Relaxed structures: Hf2Zr3Se10

A uniaxial stress strained Hf2Zr3Se10 along [010]. Positive strain is tensile. Indices refer to the conventional cell of the ordered crystal (C2/m). On the hexagonal axes of the simpler crystal in which Zr and Hf aren't told apart, [010] is of the type <11-20>. The atoms and the rest of the lattice relaxed, so that the only stress is the imposed one.

Hf2Zr3Se10 (C2/m), -0.75% uniaxial strain along [010], relaxed in PBE (VASP):
{"group": "C2/m", "cell": {"a": 12.723, "b": 4.965, "c": 12.102, "beta": 118.86}, "sites": [["Hf", "4i", 0.2001, 0.5, 0.8044], ["Se", "4i", 0.0296, 0.5, 0.2553], ["Se", "4i", 0.0718, 0, 0.1421], ["Se", "4i", 0.1348, 0, 0.6584], ["Se", "4i", 0.1659, 0.5, 0.5399], ["Se", "4i", 0.2363, 0.5, 0.0595], ["Zr", "2b", 0, 0.5, 0], ["Zr", "4i", 0.1013, 0, 0.4059]]}

Hf2Zr3Se10 (C2/m), +0.75% uniaxial strain along [010], relaxed in PBE (VASP):
{"group": "C2/m", "cell": {"a": 12.59, "b": 5.04, "c": 11.94, "beta": 117.8}, "sites": [["Hf", "4i", 0.2003, 0.5, 0.8018], ["Se", "4i", 0.0316, 0.5, 0.2582], ["Se", "4i", 0.0688, 0, 0.1421], ["Se", "4i", 0.1356, 0, 0.6602], ["Se", "4i", 0.1657, 0.5, 0.5425], ["Se", "4i", 0.2355, 0.5, 0.0586], ["Zr", "2b", 0, 0.5, 0], ["Zr", "4i", 0.1009, 0, 0.4034]]}

Hf2Zr3Se10 (C2/m), +1.5% uniaxial strain along [010], relaxed in PBE (VASP):
{"group": "C2/m", "cell": {"a": 12.539, "b": 5.077, "c": 11.88, "beta": 117.37}, "sites": [["Hf", "4i", 0.2004, 0.5, 0.8014], ["Se", "4i", 0.0321, 0.5, 0.2588], ["Se", "4i", 0.0682, 0, 0.1421], ["Se", "4i", 0.1358, 0, 0.6606], ["Se", "4i", 0.1654, 0.5, 0.5428], ["Se", "4i", 0.2355, 0.5, 0.0585], ["Zr", "2b", 0, 0.5, 0], ["Zr", "4i", 0.1008, 0, 0.4028]]}

Hf2Zr3Se10 (C2/m), +1.5% uniaxial strain along [010], other dimensions held, relaxed in PBE (VASP):
{"group": "C2/m", "cell": {"a": 12.644, "b": 5.077, "c": 12.008, "beta": 118.28}, "sites": [["Hf", "4i", 0.2004, 0.5, 0.8022], ["Se", "4i", 0.0311, 0.5, 0.2577], ["Se", "4i", 0.0694, 0, 0.1425], ["Se", "4i", 0.135, 0, 0.6597], ["Se", "4i", 0.1661, 0.5, 0.5429], ["Se", "4i", 0.2352, 0.5, 0.0582], ["Zr", "2b", 0, 0.5, 0], ["Zr", "4i", 0.101, 0, 0.4039]]}
